Relaxed structures: Al4N3P

In Al4N3P, one N atom in 18 (site 1 of 2) was replaced by C or O. All runs used one cell of 48 atoms, in which the atoms and the lattice relaxed.

C substituting for N (site 1 of 2) in Al4N3P (Cmc21), 1 in 18, spin-polarized, relaxed in HSE06:
48
Lattice="3.31 5.6377 -5.2788 3.379 -5.6703 -5.2702 -6.678 0.0445 -5.2675" pbc="T T T"
Al 0.031 -0.944 -13.276
Al -1.47 2.005 -13.295
N -1.563 -1.89 -12.555
N 0.02 0.954 -12.647
Al -1.965 3.714 -10.757
Al -1.435 -1.978 -10.663
Al 0.063 0.934 -10.66
Al 1.493 -2.022 -10.647
Al 3.364 1.158 -10.192
Al -3.393 1.262 -10.204
N 0.041 -0.982 -9.961
N -3.385 4.749 -9.997
N -1.724 -3.72 -9.916
P -3.286 -0.955 -9.876
N 1.64 1.902 -9.94
C -1.509 1.965 -9.936
P 3.351 -1.046 -9.847
Al 1.457 1.99 -8.051
Al 1.895 -3.663 -8.018
Al -1.834 -3.642 -8.031
Al 0.024 -0.937 -7.985
Al -1.483 1.984 -7.976
Al -3.318 -1.134 -7.574
Al 3.369 -1.181 -7.53
Al -0.033 4.474 -7.532
N -5.084 -1.85 -7.345
N -1.58 -1.897 -7.29
N 1.615 -1.916 -7.273
N 0.01 0.956 -7.3
N 1.722 3.737 -7.292
N -1.778 3.753 -7.259
P 0.028 -4.624 -7.235
P 3.323 1.03 -7.241
P -3.365 1.052 -7.168
Al 3.361 -4.707 -5.353
Al -1.458 -1.996 -5.403
Al 1.503 -1.976 -5.379
Al 1.819 3.666 -5.397
Al -0.012 0.945 -5.345
Al -3.373 1.152 -4.862
N 0.003 -0.958 -4.704
N 1.791 -3.727 -4.649
P -3.368 -1.113 -4.572
N -1.611 1.894 -4.637
N 1.555 1.921 -4.638
Al -0.006 -0.935 -2.737
Al 1.468 1.988 -2.745
N -0.014 0.972 -2.063

C substituting for N (site 1 of 2) in Al4N3P (Cmc21), 1 in 18, spin-polarized, relaxed in PBEsol:
48
Lattice="3.3217 5.6422 -5.2756 3.3879 -5.6764 -5.2705 -6.6982 0.0413 -5.2658" pbc="T T T"
Al 0.031 -0.945 -13.277
Al -1.468 2.007 -13.29
N -1.562 -1.892 -12.558
N 0.019 0.949 -12.643
Al -1.436 -1.988 -10.663
Al 1.491 -2.03 -10.65
Al 0.045 0.931 -10.658
Al -1.967 3.706 -10.743
Al -3.39 1.246 -10.194
Al 3.37 1.152 -10.168
N 0.04 -0.985 -9.96
N -3.393 4.754 -9.99
N -1.737 -3.731 -9.915
P -3.301 -0.982 -9.872
N 1.633 1.896 -9.946
C -1.528 1.955 -9.946
P 3.363 -1.063 -9.849
Al 1.452 1.996 -8.054
Al 1.91 -3.663 -8.016
Al -1.848 -3.643 -8.028
Al 0.024 -0.936 -7.987
Al -1.484 1.987 -7.993
Al -3.328 -1.132 -7.555
Al 3.382 -1.182 -7.516
Al -0.029 4.48 -7.511
N -1.579 -1.893 -7.292
N 1.615 -1.911 -7.276
N -5.103 -1.849 -7.344
N 0.009 0.953 -7.302
P 3.33 1.039 -7.251
N 1.735 3.743 -7.293
N -1.787 3.76 -7.265
P 0.028 -4.617 -7.236
P -3.369 1.063 -7.149
Al 3.371 -4.717 -5.353
Al -1.46 -2 -5.403
Al 1.497 -1.985 -5.38
Al 1.838 3.659 -5.394
Al -0.009 0.943 -5.346
Al -3.379 1.159 -4.829
N 1.797 -3.739 -4.653
N 0.002 -0.958 -4.703
P -3.374 -1.114 -4.57
N -1.604 1.892 -4.636
N 1.563 1.909 -4.641
Al -0.005 -0.934 -2.736
Al 1.475 1.987 -2.745
N -0.011 0.969 -2.061

C substituting for N (site 1 of 2) in Al4N3P (Cmc21), 1 in 18, spin-polarized, relaxed in r2SCAN:
48
Lattice="3.3128 5.6537 -5.2847 3.378 -5.6843 -5.2762 -6.68 0.0424 -5.2735" pbc="T T T"
Al 0.03 -0.946 -13.289
Al -1.473 2.008 -13.31
N 0.02 0.956 -12.66
N -1.564 -1.9 -12.569
Al -1.955 3.721 -10.759
Al -1.441 -1.98 -10.673
Al 1.496 -2.022 -10.658
Al 0.055 0.939 -10.669
Al 3.363 1.164 -10.209
Al -3.391 1.261 -10.225
N 0.039 -0.983 -9.971
N 1.636 1.912 -9.951
N -3.383 4.762 -10.006
N -1.728 -3.726 -9.926
P -3.292 -0.957 -9.889
P 3.353 -1.04 -9.864
C -1.519 1.967 -9.947
Al 1.462 1.993 -8.057
Al -1.834 -3.655 -8.037
Al 1.893 -3.675 -8.024
Al 0.023 -0.94 -7.993
Al -1.488 1.985 -7.988
Al -3.32 -1.14 -7.586
Al 3.37 -1.186 -7.547
Al -0.03 4.483 -7.546
N -5.086 -1.861 -7.348
N -1.581 -1.905 -7.297
N 1.615 -1.923 -7.281
N 0.011 0.957 -7.308
P 3.326 1.026 -7.257
N 1.725 3.743 -7.299
N -1.777 3.759 -7.268
P 0.027 -4.643 -7.249
P -3.364 1.046 -7.174
Al 3.362 -4.72 -5.358
Al -1.463 -1.998 -5.405
Al 1.504 -1.98 -5.385
Al 1.822 3.677 -5.399
Al -0.011 0.948 -5.35
Al -3.372 1.164 -4.868
N 1.788 -3.735 -4.655
N 0.002 -0.959 -4.708
P -3.366 -1.098 -4.58
N -1.607 1.905 -4.64
N 1.558 1.927 -4.643
Al -0.005 -0.939 -2.737
Al 1.475 1.989 -2.746
N -0.012 0.972 -2.064

O substituting for N (site 1 of 2) in Al4N3P (Cmc21), 1 in 18, spin-polarized, relaxed in HSE06:
48
Lattice="3.3236 5.6542 -5.217 3.3606 -5.6902 -5.2322 -6.6857 0.0149 -5.2257" pbc="T T T"
Al -0.002 -0.953 -13.154
Al -1.475 1.998 -13.169
N -1.585 -1.931 -12.461
N 0.009 0.963 -12.472
Al 1.493 -2.05 -10.585
Al -1.477 -1.983 -10.573
Al -2.026 3.638 -10.565
Al 0.126 0.881 -10.528
Al 3.372 1.152 -10.079
Al -3.447 1.303 -10.071
N -1.746 -3.731 -9.853
N 0.034 -0.994 -9.898
N -3.389 4.827 -9.858
P 3.36 -1.067 -9.803
P -3.317 -0.94 -9.784
O -1.349 1.795 -9.782
N 1.629 1.893 -9.817
Al -1.846 -3.666 -7.965
Al 1.858 -3.691 -7.964
Al 0.017 -0.977 -7.919
Al -1.441 1.963 -7.939
Al 1.506 1.972 -7.926
Al -3.341 -1.177 -7.467
Al 3.348 -1.203 -7.494
Al 0.003 4.475 -7.485
N 0.009 0.935 -7.272
N -1.752 3.721 -7.252
P 0.002 -4.665 -7.176
N -5.097 -1.913 -7.227
N -1.582 -1.923 -7.228
N 1.596 -1.937 -7.226
P -3.356 1.047 -7.222
N 1.745 3.73 -7.221
P 3.37 0.995 -7.138
Al 3.338 -4.697 -5.307
Al -1.481 -2.011 -5.336
Al 1.498 -1.969 -5.33
Al -0.056 0.925 -5.298
Al 1.898 3.632 -5.318
Al -3.389 1.156 -4.884
N -0.017 -0.975 -4.659
N 1.772 -3.719 -4.61
P -3.409 -1.084 -4.597
N -1.647 1.891 -4.623
N 1.443 1.889 -4.605
Al -0.005 -0.951 -2.693
Al 1.428 1.997 -2.731
N -0.027 0.97 -2.038

O substituting for N (site 1 of 2) in Al4N3P (Cmc21), 1 in 18, spin-polarized, relaxed in PBEsol:
48
Lattice="3.3378 5.6571 -5.217 3.3741 -5.6937 -5.2332 -6.7101 0.0139 -5.2241" pbc="T T T"
Al 0.003 -0.956 -13.158
Al -1.472 1.999 -13.169
N -1.583 -1.926 -12.466
N 0.014 0.958 -12.476
Al 1.496 -2.055 -10.59
Al -1.476 -1.986 -10.575
Al -2.03 3.618 -10.558
Al 0.138 0.876 -10.534
Al 3.389 1.15 -10.067
Al -3.468 1.297 -10.039
N -1.757 -3.738 -9.86
N 0.037 -0.994 -9.899
N -3.398 4.822 -9.861
P 3.373 -1.077 -9.802
P -3.327 -0.952 -9.778
O -1.341 1.802 -9.796
N 1.638 1.888 -9.819
Al -1.855 -3.664 -7.968
Al 1.87 -3.69 -7.967
Al 0.018 -0.976 -7.922
Al -1.444 1.968 -7.946
Al 1.51 1.973 -7.924
Al 3.362 -1.198 -7.479
Al 0.006 4.48 -7.474
Al -3.354 -1.178 -7.441
N 0.008 0.933 -7.276
N -1.761 3.73 -7.259
P 0.003 -4.659 -7.178
N -5.121 -1.913 -7.225
N -1.58 -1.919 -7.23
N 1.599 -1.932 -7.229
P -3.369 1.056 -7.225
N 1.758 3.736 -7.224
P 3.386 1.008 -7.129
Al 3.353 -4.702 -5.311
Al -1.479 -2.015 -5.335
Al 1.501 -1.971 -5.33
Al -0.062 0.921 -5.302
Al 1.907 3.632 -5.318
Al -3.403 1.154 -4.869
N -0.015 -0.973 -4.657
N 1.785 -3.726 -4.616
P -3.42 -1.093 -4.602
N -1.65 1.886 -4.628
N 1.437 1.888 -4.611
Al -0.003 -0.95 -2.69
Al 1.426 2.004 -2.733
N -0.027 0.968 -2.039

O substituting for N (site 1 of 2) in Al4N3P (Cmc21), 1 in 18, spin-polarized, relaxed in r2SCAN:
48
Lattice="3.3257 5.6652 -5.2241 3.361 -5.7012 -5.2403 -6.6881 0.0135 -5.2332" pbc="T T T"
Al -0.002 -0.955 -13.17
Al -1.48 1.999 -13.187
N -1.585 -1.938 -12.478
N 0.008 0.964 -12.488
Al 1.498 -2.05 -10.597
Al -1.481 -1.986 -10.586
Al -2.024 3.643 -10.579
Al 0.124 0.883 -10.543
Al 3.373 1.153 -10.1
Al -3.447 1.304 -10.089
N -1.748 -3.737 -9.867
N 0.033 -0.994 -9.911
N -3.388 4.835 -9.867
P 3.366 -1.066 -9.821
P -3.319 -0.939 -9.8
O -1.355 1.806 -9.793
N 1.629 1.897 -9.832
Al -1.844 -3.675 -7.975
Al 1.855 -3.701 -7.974
Al 0.016 -0.979 -7.93
Al -1.444 1.965 -7.943
Al 1.51 1.974 -7.937
Al -3.343 -1.182 -7.481
Al 3.35 -1.206 -7.512
Al 0.004 4.482 -7.502
N 0.009 0.936 -7.281
N -1.753 3.726 -7.26
P 0.002 -4.68 -7.19
N -5.1 -1.92 -7.238
N -1.581 -1.93 -7.238
N 1.597 -1.943 -7.237
P -3.357 1.043 -7.235
P 3.371 0.992 -7.151
N 1.746 3.734 -7.233
Al 3.34 -4.707 -5.313
Al -1.485 -2.013 -5.343
Al 1.502 -1.971 -5.337
Al -0.056 0.926 -5.304
Al 1.901 3.637 -5.326
Al -3.389 1.159 -4.895
N -0.017 -0.976 -4.665
N 1.772 -3.725 -4.618
P -3.411 -1.082 -4.61
N -1.646 1.898 -4.628
N 1.443 1.892 -4.608
Al -0.006 -0.954 -2.696
Al 1.431 1.998 -2.732
N -0.026 0.97 -2.039
